MgZn4O5 (R-3m)

The starting structure is that of ZnO (Fm-3m), with 1/5 of the Zn replaced by Mg in one ordered arrangement.

PBE: plane-wave DFT (VASP), gave the structure
SevenNet-l3i5: machine-learned potential, relaxed for itself
r2SCAN: meta-GGA DFT (VASP), at the PBE geometry

Computing times, on virtual CPUs of a shared server
Method | k-points | One run
PBE (VASP) | 9×9×9 | 2.9 min on 1 CPU
r2SCAN (VASP) | 9×9×9 | 3.9 min on 8 CPUs
SevenNet-l3i5 | n/a | 1 s on 1 CPU
One run is the wall time to compute the 10-atom cell from scratch, at fixed geometry with those k-points, plus any analysis of its bands, orbitals and charges, which differs between methods.

Band gap (eV): PBE gives 1.20, r2SCAN gives 1.83
Formation energy (eV/atom): PBE gives −1.578, SevenNet-l3i5 gives −1.580
Volume per atom (Å³): PBE gives 10.08, SevenNet-l3i5 gives 10.08
Bulk modulus (GPa): PBE gives 163, SevenNet-l3i5 gives 168
Harmonic-mean electron mass (m_e): PBE gives 0.203
Shear modulus (GPa): PBE gives 68, SevenNet-l3i5 gives 63
Debye temperature from elasticity (K): PBE gives 517, SevenNet-l3i5 gives 501

In PBE the gap is direct; the valence edge is mainly O p; the conduction edge is mainly Zn s and O s. In Quantum ESPRESSO, PBE gives a band gap of 1.30 eV. The force field rigid-ion Morse disagrees on the shear modulus, giving 111 GPa.

The measured smallest direct gap is 4.73 eV (Lu et al., 2013; on samples of about this composition whose sites are disordered), while PBE gives 1.20 eV.

At 0 K, PBE finds no imaginary vibration at the zone centre.

{"space_group": "R-3m (No. 166, hexagonal axes)", "abc_angstrom": [3.057, 3.057, 37.377], "angles": [90, 90, 120], "sites": [["O", "6c", 0, 0, 0.0994], ["O", "3b", 0, 0, 0.5], ["O", "6c", 0, 0, 0.3015], ["Mg", "3a", 0, 0, 0], ["Zn", "6c", 0, 0, 0.3992], ["Zn", "6c", 0, 0, 0.2003]]}

Mg has 6 O at 2.13 Å; Zn has 6 O at 2.17 to 2.18 Å.